Computed properties of La3Pd3Ge (Imm2)

The starting structure is a calculated one from the Alexandria database (agm005926395).

How was it computed?
Structure relaxed by r2SCAN in our DFT code. Also run on that structure: the hybrid HSE06 (our DFT code). Relaxed separately: PBEsol (our DFT code) and the machine-learned potential SevenNet-l3i5.

Computing times, on virtual CPUs of a shared AMD EPYC server
Method | k-points | One run
r2SCAN (our DFT code) | 9×9×9 | 2.4 min on 4 CPUs
r2SCAN (VASP) | 9×9×9 | not given
PBEsol (our DFT code) | 9×9×9 | 2.2 min on 1 CPU
r2SCAN+SOC (our DFT code) | 9×9×9 | 2.4 min on 4 CPUs
HSE06 (our DFT code) | 9×9×9 | 1.8 min on 16 CPUs
SevenNet-l3i5 | n/a | under 1 s on 1 CPU
One run is the wall time to compute the 7-atom cell from scratch, at fixed geometry with those k-points, plus any analysis of its bands, orbitals and charges, which differs between methods.

HSE06 tends to make a metal's bands too wide and its moments too large, so a GGA is often nearer to measurement. The density of states is a broadened average over interpolated bands, and can be 20% or more from the value at the Fermi level itself.

Where are the atoms?
data_La3Pd3Ge
_symmetry_space_group_name_H-M 'Imm2'
_symmetry_Int_Tables_number 44
_cell_length_a 4.187
_cell_length_b 4.348
_cell_length_c 19.073
_cell_angle_alpha 90
_cell_angle_beta 90
_cell_angle_gamma 90
loop_
_atom_site_label
_atom_site_fract_x
_atom_site_fract_y
_atom_site_fract_z
Ge1 0 0.5 0.3823
Pd1 0 0 0.4616
Pd2 0 0 0.1631
Pd3 0 0.5 0.252
La1 0 0 0.9998
La2 0 0 0.6371
La3 0.5 0 0.3201

What does the calculation predict?
Property | r2SCAN | HSE06 | PBEsol | SevenNet-l3i5
Formation energy (eV/atom) | −0.889 | n/a | −0.811 | −0.875
Volume per atom (Å³) | 24.80 | n/a | 23.81 | 25.15
Bulk modulus (GPa) | n/a | n/a | 77 | 66
Density of states at E_F (states/eV per atom) | 0.55 | 0.45 | 0.61 | n/a
Shear modulus (GPa) | n/a | n/a | 19 | 14
Debye temperature from elasticity (K) | n/a | n/a | 178 | 155
Highest phonon at Γ (cm⁻¹) | n/a | n/a | 228 | 212

It has no band gap in r2SCAN. It has none in HSE06 either.

What is known of its stability?
At 0 K, PBEsol finds no imaginary vibration at the zone centre.